Computed properties of FeCoNi2 (Pm)

FeCoNi2 was derived from FePtNi2 (Pm; itself made from PtNi3 by substitution) by replacing Pt by Co.

The geometry is from r2SCAN (VASP, 450 eV cutoff) under symmetry constraints. Values from PBEsol (VASP) and the machine-learned potential MACE-MPA-0 follow a separate relaxation.

Computing times, on virtual CPUs of a shared Intel Xeon server
Method | k-points | One run
r2SCAN (VASP) | 7×9×4 | 7.9 min on 16 CPUs
PBEsol (VASP) | 7×9×4 | 2.7 min on 12 CPUs
r2SCAN+rVV10 (VASP) | 7×9×4 | 9.1 min on 16 CPUs
MACE-MPA-0 | n/a | under 1 s on 1 CPU
One run is the wall time to compute the 12-atom cell from scratch, at fixed geometry with those k-points, plus any analysis of its bands, orbitals and charges, which differs between methods.

r2SCAN tends to overstate a metal's moments. The density of states is a broadened average over interpolated bands, and can be 20% or more from the value at the Fermi level itself. The spins were started parallel, and another order may lie lower.

The crystal is monoclinic (Pm). Its primitive cell in POSCAR format:
FeCoNi2
1.0
5.1694 0 -0.0023
0 3.276 0
-2.5882 0 7.7589
Fe Ni Co
3 6 3
Direct
0.8354 0.5 0.1713
0.6631 0.5 0.8272
0.1662 0.5 0.8337
0.1685 0 0.3338
0.3359 0.5 0.1696
0.8336 0 0.6647
0.9998 0.5 0.4978
0.4984 0.5 0.4996
0.5013 0 0.0017
0.0043 0 0.0028
0.6637 0 0.3362
0.3299 0 0.6616

Property | r2SCAN | PBEsol | MACE-MPA-0
Formation energy (eV/atom) | −0.053 | −0.014 | −0.013
Spin moment per atom (μB) | 1.51 | 1.34 | n/a
Volume per atom (Å³) | 10.95 | 10.57 | 11.22
Bulk modulus (GPa) | n/a | n/a | 186
Density of states within 0.4 eV of E_F (states/eV per atom) | 0.81 | 1.10 | n/a

It has no band gap in r2SCAN, and the states at the Fermi level are mainly Ni d and Co d.

At 0 K, MACE-MPA-0 finds no imaginary vibration in a supercell of 48 atoms.